Computed properties of MoWCrN3 (P3m1)

This crystal was derived from TaWCrN3 (P3m1; itself made from WN by substitution) by replacing Ta by Mo.

Method
VASP relaxed the cell in r2SCAN, with PBE PAW potentials (N, Cr, Mo_sv, W_sv), a 520 eV cutoff, Gaussian smearing of 0.1 eV. A copy was also relaxed with PBEsol (VASP) and the machine-learned potential MACE-MPA-0.

Computing times, on virtual CPUs of a shared Intel Xeon server
Method | k-points | One run
r2SCAN (VASP) | 16×16×5 | 2.3 min on 2 CPUs
PBEsol (VASP) | 16×16×5 | 1.8 min on 1 CPU
r2SCAN+rVV10 (VASP) | 16×16×5 | 3.8 min on 2 CPUs
MACE-MPA-0 | n/a | under 1 s on 1 CPU
One run is the wall time to compute the 6-atom cell from scratch, at fixed geometry with those k-points, plus any analysis of its bands, orbitals and charges, which differs between methods.

The properties listed below are for a state with no moment on Cr. The density of states is a broadened average over interpolated bands, and can be 20% or more from the value at the Fermi level itself.

Structure
The crystal is trigonal (P3m1). Its primitive cell in extended XYZ format, in Å:
6
Lattice="2.8293 0 0 -1.4146 2.4502 0 0 0 8.2712" pbc="T T T"
N 1.415 0.817 0.095
N 1.415 0.817 2.703
N 1.415 0.817 5.476
Cr 0 0 1.362
Mo 0 0 6.969
W 0 0 4.074

Stability
At 0 K, MACE-MPA-0 finds no imaginary vibration in a supercell of 24 atoms.

Properties
Method | Formation energy (eV/atom) | Volume per atom (Å³) | Bulk modulus (GPa) | Density of states at E_F (states/eV per atom)
r2SCAN | −0.360 | 9.56 | n/a | 0.70
PBEsol | −0.519 | 9.37 | n/a | 0.66
MACE-MPA-0 | −0.360 | 9.55 | 381 | n/a

It has no band gap in r2SCAN, and the states at the Fermi level are mainly Cr d and Mo d.